Relaxed structures: LiSiNO

Films of LiSiNO with (100) faces were cut to different thicknesses. Each has the bulk's composition, and bare surfaces. Indices refer to the conventional cell of the ordered crystal (Pca21). The in-plane lattice was held at the bulk's, and all atoms relaxed.

The (100) surface of LiSiNO (Pca21), 5.2 Å film, relaxed in PBEsol (Quantum ESPRESSO):
16
Lattice="6.3585 0 0 0 4.7518 0 0 0 16.7237" pbc="T T F"
Li 2.452 0.01 6.37
N 0.508 4.052 6.42
O 2.221 1.848 6.488
Si 0.8 2.471 6.74
O 4.084 4.324 7.25
Li 3.781 2.371 7.401
Si 5.653 4.664 7.446
N 5.934 1.643 7.596
N 5.934 4.018 9.128
Si 5.653 2.288 9.278
Li 3.781 4.747 9.323
O 4.084 1.949 9.473
Si 0.8 0.095 9.983
O 2.221 4.224 10.236
N 0.508 1.676 10.304
Li 2.452 2.386 10.354

The (100) surface of LiSiNO (Pca21), 7.8 Å film, relaxed in PBEsol (Quantum ESPRESSO):
24
Lattice="6.3585 0 0 0 4.7518 0 0 0 19.3219" pbc="T T F"
N 0.608 4.073 6.545
Li 3.963 2.438 6.695
O 4.163 4.284 6.901
Si 0.821 2.516 6.988
O 2.25 1.89 7.239
Li 2.427 4.741 7.379
Si 5.621 4.657 7.43
N 5.811 1.665 7.622
N 5.783 4.044 9.127
Li 2.466 2.328 9.279
Si 5.577 2.306 9.278
O 2.193 4.261 9.412
O 4.165 1.885 9.909
Si 0.782 4.682 10.044
Li 3.892 4.704 10.043
N 0.575 1.669 10.195
N 0.547 4.041 11.7
Si 0.738 2.282 11.892
Li 3.931 2.365 11.943
O 4.109 4.265 12.083
Si 5.537 0.14 12.334
O 2.195 1.908 12.421
Li 2.396 0.062 12.627
N 5.75 1.697 12.777

The (100) surface of LiSiNO (Pca21), 10.4 Å film, relaxed in PBEsol (Quantum ESPRESSO):
32
Lattice="6.3585 0 0 0 4.7518 0 0 0 21.9202" pbc="T T F"
N 0.593 4.081 6.54
Li 3.95 2.448 6.684
O 4.151 4.293 6.9
Si 0.807 2.525 6.984
O 2.237 1.901 7.238
Li 2.417 4.749 7.402
Si 5.608 4.663 7.433
N 5.805 1.67 7.63
N 5.771 4.048 9.125
Li 2.46 2.349 9.232
Si 5.557 2.317 9.277
O 2.172 4.277 9.426
O 4.141 1.899 9.896
Si 0.753 4.674 10.07
Li 3.901 4.709 10.106
N 0.547 1.666 10.217
N 0.547 4.042 11.704
Si 0.753 2.298 11.85
Li 3.901 2.333 11.815
O 4.141 4.275 12.024
O 2.172 1.901 12.494
Si 5.557 4.693 12.643
Li 2.46 4.725 12.688
N 5.771 1.672 12.796
N 5.805 4.046 14.29
Si 5.608 2.287 14.487
Li 2.417 2.374 14.518
O 2.237 4.277 14.682
Si 0.807 0.149 14.936
O 4.151 1.917 15.021
Li 3.95 0.073 15.236
N 0.593 1.705 15.38

The (100) surface of LiSiNO (Pca21), 13.0 Å film, relaxed in PBEsol (Quantum ESPRESSO):
40
Lattice="6.3585 0 0 0 4.7518 0 0 0 24.5185" pbc="T T F"
N 0.605 4.086 6.54
Li 3.961 2.454 6.682
O 4.162 4.298 6.898
Si 0.818 2.53 6.983
O 2.248 1.906 7.238
Li 2.429 0.002 7.406
Si 5.619 4.667 7.433
N 5.817 1.674 7.63
N 5.783 4.052 9.124
Li 2.471 2.356 9.227
Si 5.569 2.322 9.276
O 2.183 4.283 9.427
O 4.151 1.905 9.893
Si 0.763 4.676 10.074
Li 3.909 4.718 10.125
N 0.552 1.668 10.223
N 0.559 4.043 11.703
Si 0.772 2.306 11.848
Li 3.912 2.352 11.783
O 4.162 4.288 12.041
O 2.197 1.912 12.478
Li 2.447 4.728 12.736
Si 5.586 4.682 12.671
N 5.799 1.667 12.815
N 5.807 4.044 14.296
Li 2.449 2.342 14.393
Si 5.595 2.3 14.445
O 2.208 4.281 14.626
O 4.176 1.907 15.091
Si 0.79 4.698 15.243
Li 3.888 4.732 15.292
N 0.576 1.676 15.394
N 0.541 4.05 16.888
Si 0.739 2.291 17.085
Li 3.929 2.378 17.113
O 4.11 4.282 17.281
Si 5.54 0.154 17.536
O 2.196 1.922 17.62
Li 2.398 0.078 17.837
N 5.754 1.71 17.979
